Computed properties of Hf2H4SeS3 (Cm)

Hf2H4SeS3 was built from HfH2Se2 (C2/m) by replacing 75% of the Se by S in an ordered pattern.

Method
Our DFT code relaxed the cell in r2SCAN+D3(BJ), with our DFT code's soft PAW datasets, plane waves to 500 eV, Gaussian smearing of 0.02 eV. That geometry also served for G0W0@PBEsol (VASP).

Computing times, on virtual CPUs of a shared AMD EPYC server
Method | k-points | One run
r2SCAN+D3(BJ) (our DFT code) | 7×4×7 | 1.9 min on 1 CPU
r2SCAN+D3(BJ)-ATM (our DFT code) | 7×4×7 | 2 min on 2 CPUs
TASK (VASP) | 7×4×7 | not given
HSEsol (VASP) | 4×3×4 | not given
HSE06+D3(BJ) (our DFT code) | 4×3×4 | 52 s on 2 CPUs
G0W0@PBEsol (VASP) | 4×2×4 | not given
evGW0@r2SCAN (VASP) | 4×2×4 | not given
RPA@r2SCAN (VASP) | n/a | not given
One run is the wall time to compute the 10-atom cell from scratch, at fixed geometry with those k-points, plus any analysis of its bands, orbitals and charges, which differs between methods. Semilocal runs correct the energies, forces and stresses of HSE06+D3(BJ) (our DFT code) for a coarse k-mesh, and a single run's time leaves them out. The RPA's time for a cell covers about twenty starts of its program, on the primitive cell and several k-meshes, which count as one run.

The G0W0@PBEsol gap is rough, as its basis and k-mesh aren't fully converged. The formation energy's elemental references include the S8 molecule.

Structure
Monoclinic, Cm (No. 8), with a = 17.963 Å, b = 3.665 Å, c = 6.339 Å, β = 109.8°
H 2a (0.7370, 0, 0.758), 2a (0.2371, 0, 0.315), 2a (0.7595, 0, 0.679), 2a (0.2634, 0, 0.246)
S 2a (0.5866, 0, 0.918), 2a (0.0856, 0, 0.414), 2a (0.9184, 0, 0.588)
Se 2a (0.4070, 0, 0.077)
Hf 2a (0.0030, 0, 0.001), 2a (0.5023, 0, 0.504)

Properties
Band gap (eV): r2SCAN+D3(BJ) gives 1.26, G0W0@PBEsol gives 2.06
Formation energy (eV/atom): r2SCAN+D3(BJ) gives −1.064
Volume per atom (Å³): r2SCAN+D3(BJ) gives 19.63

In r2SCAN+D3(BJ) the gap is nearly direct in this ordered cell; the valence edge is mainly S p and Se p; the conduction edge is mainly Hf d. The self-consistent evGW0@r2SCAN in the program VASP gives a band gap of 2.36 eV. The machine-learned potential SevenNet-0+D3(BJ) has no result, as it relaxes the crystal to another structure.

Stability
At 0 K, r2SCAN+D3(BJ) finds it unstable, with imaginary vibration at the zone centre (down to 99i cm⁻¹), though the hybrid HSE06+D3(BJ) in our DFT code finds no imaginary vibration at the zone centre. The RPA's numerical error is about 5 meV per atom in a crystal with a clear gap and 15 in one without, or at times three times that, so it doesn't resolve smaller differences. In RPA@r2SCAN (VASP), at the r2SCAN+D3(BJ) geometry, this crystal's formation energy from the elements is −1.023 eV/atom.